Relaxed structures: HfTi3C3Si

A uniaxial stress strained HfTi3C3Si along [0001]. Positive strain is tensile. The atoms and the rest of the lattice relaxed, so that the only stress is the imposed one.

HfTi3C3Si (R3m), -0.5% uniaxial strain along [0001], relaxed in r2SCAN:
{"group": "R3m", "cell": {"a": 3.144, "c": 34.316}, "sites": [["C", "3a", 0, 0, 0.1304], ["C", "3a", 0, 0, 0.6178], ["C", "3a", 0, 0, 0.8781], ["Hf", "3a", 0, 0, 0.5059], ["Si", "3a", 0, 0, 0.374], ["Ti", "3a", 0, 0, 0.246], ["Ti", "3a", 0, 0, 0.7657], ["Ti", "3a", 0, 0, 0.982]]}

HfTi3C3Si (R3m), -0.5% uniaxial strain along [0001], relaxed in PBEsol:
{"group": "R3m", "cell": {"a": 3.12, "c": 34.104}, "sites": [["C", "3a", 0, 0, 0.1217], ["C", "3a", 0, 0, 0.3825], ["C", "3a", 0, 0, 0.8695], ["Hf", "3a", 0, 0, 0.494], ["Si", "3a", 0, 0, 0.6261], ["Ti", "3a", 0, 0, 0.0182], ["Ti", "3a", 0, 0, 0.2342], ["Ti", "3a", 0, 0, 0.7539]]}

HfTi3C3Si (R3m), -0.5% uniaxial strain along [0001], relaxed in HSE06:
{"group": "R3m", "cell": {"a": 3.13, "c": 34.183}, "sites": [["C", "3a", 0, 0, 0.1215], ["C", "3a", 0, 0, 0.3821], ["C", "3a", 0, 0, 0.87], ["Hf", "3a", 0, 0, 0.4941], ["Si", "3a", 0, 0, 0.6261], ["Ti", "3a", 0, 0, 0.0178], ["Ti", "3a", 0, 0, 0.2345], ["Ti", "3a", 0, 0, 0.7539]]}

HfTi3C3Si (R3m), +0.5% uniaxial strain along [0001], relaxed in r2SCAN:
{"group": "R3m", "cell": {"a": 3.138, "c": 34.661}, "sites": [["C", "3a", 0, 0, 0.1219], ["C", "3a", 0, 0, 0.3824], ["C", "3a", 0, 0, 0.8693], ["Hf", "3a", 0, 0, 0.4939], ["Si", "3a", 0, 0, 0.626], ["Ti", "3a", 0, 0, 0.0184], ["Ti", "3a", 0, 0, 0.2338], ["Ti", "3a", 0, 0, 0.7542]]}

HfTi3C3Si (R3m), +0.5% uniaxial strain along [0001], relaxed in PBEsol:
{"group": "R3m", "cell": {"a": 3.113, "c": 34.447}, "sites": [["C", "3a", 0, 0, 0.1307], ["C", "3a", 0, 0, 0.6173], ["C", "3a", 0, 0, 0.8783], ["Hf", "3a", 0, 0, 0.5061], ["Si", "3a", 0, 0, 0.3739], ["Ti", "3a", 0, 0, 0.2459], ["Ti", "3a", 0, 0, 0.7662], ["Ti", "3a", 0, 0, 0.9815]]}

HfTi3C3Si (R3m), +0.5% uniaxial strain along [0001], relaxed in HSE06:
{"group": "R3m", "cell": {"a": 3.124, "c": 34.527}, "sites": [["C", "3a", 0, 0, 0.1215], ["C", "3a", 0, 0, 0.3823], ["C", "3a", 0, 0, 0.8697], ["Hf", "3a", 0, 0, 0.494], ["Si", "3a", 0, 0, 0.6261], ["Ti", "3a", 0, 0, 0.0183], ["Ti", "3a", 0, 0, 0.2341], ["Ti", "3a", 0, 0, 0.754]]}

HfTi3C3Si (R3m), +1% uniaxial strain along [0001], relaxed in r2SCAN:
{"group": "R3m", "cell": {"a": 3.135, "c": 34.833}, "sites": [["C", "3a", 0, 0, 0.1219], ["C", "3a", 0, 0, 0.3825], ["C", "3a", 0, 0, 0.8692], ["Hf", "3a", 0, 0, 0.4939], ["Si", "3a", 0, 0, 0.626], ["Ti", "3a", 0, 0, 0.0186], ["Ti", "3a", 0, 0, 0.2336], ["Ti", "3a", 0, 0, 0.7542]]}

HfTi3C3Si (R3m), +1% uniaxial strain along [0001], relaxed in PBEsol:
{"group": "R3m", "cell": {"a": 3.11, "c": 34.618}, "sites": [["C", "3a", 0, 0, 0.1308], ["C", "3a", 0, 0, 0.6172], ["C", "3a", 0, 0, 0.8783], ["Hf", "3a", 0, 0, 0.5062], ["Si", "3a", 0, 0, 0.374], ["Ti", "3a", 0, 0, 0.2458], ["Ti", "3a", 0, 0, 0.7664], ["Ti", "3a", 0, 0, 0.9813]]}

HfTi3C3Si (R3m), +1% uniaxial strain along [0001], relaxed in HSE06:
{"group": "R3m", "cell": {"a": 3.121, "c": 34.699}, "sites": [["C", "3a", 0, 0, 0.1215], ["C", "3a", 0, 0, 0.3824], ["C", "3a", 0, 0, 0.8696], ["Hf", "3a", 0, 0, 0.4939], ["Si", "3a", 0, 0, 0.6261], ["Ti", "3a", 0, 0, 0.0185], ["Ti", "3a", 0, 0, 0.2339], ["Ti", "3a", 0, 0, 0.7541]]}

HfTi3C3Si (R3m), +1% uniaxial strain along [0001], other dimensions held, relaxed in r2SCAN:
{"group": "R3m", "cell": {"a": 3.141, "c": 34.833}, "sites": [["C", "3a", 0, 0, 0.1308], ["C", "3a", 0, 0, 0.6175], ["C", "3a", 0, 0, 0.8781], ["Hf", "3a", 0, 0, 0.5061], ["Si", "3a", 0, 0, 0.374], ["Ti", "3a", 0, 0, 0.2457], ["Ti", "3a", 0, 0, 0.7664], ["Ti", "3a", 0, 0, 0.9814]]}

HfTi3C3Si (R3m), +1% uniaxial strain along [0001], other dimensions held, relaxed in PBEsol:
{"group": "R3m", "cell": {"a": 3.116, "c": 34.618}, "sites": [["C", "3a", 0, 0, 0.1309], ["C", "3a", 0, 0, 0.6172], ["C", "3a", 0, 0, 0.8783], ["Hf", "3a", 0, 0, 0.5062], ["Si", "3a", 0, 0, 0.374], ["Ti", "3a", 0, 0, 0.2458], ["Ti", "3a", 0, 0, 0.7665], ["Ti", "3a", 0, 0, 0.9813]]}

HfTi3C3Si (R3m), +1% uniaxial strain along [0001], other dimensions held, relaxed in HSE06:
{"group": "R3m", "cell": {"a": 3.127, "c": 34.699}, "sites": [["C", "3a", 0, 0, 0.1216], ["C", "3a", 0, 0, 0.3824], ["C", "3a", 0, 0, 0.8696], ["Hf", "3a", 0, 0, 0.4939], ["Si", "3a", 0, 0, 0.6261], ["Ti", "3a", 0, 0, 0.0185], ["Ti", "3a", 0, 0, 0.2338], ["Ti", "3a", 0, 0, 0.7542]]}
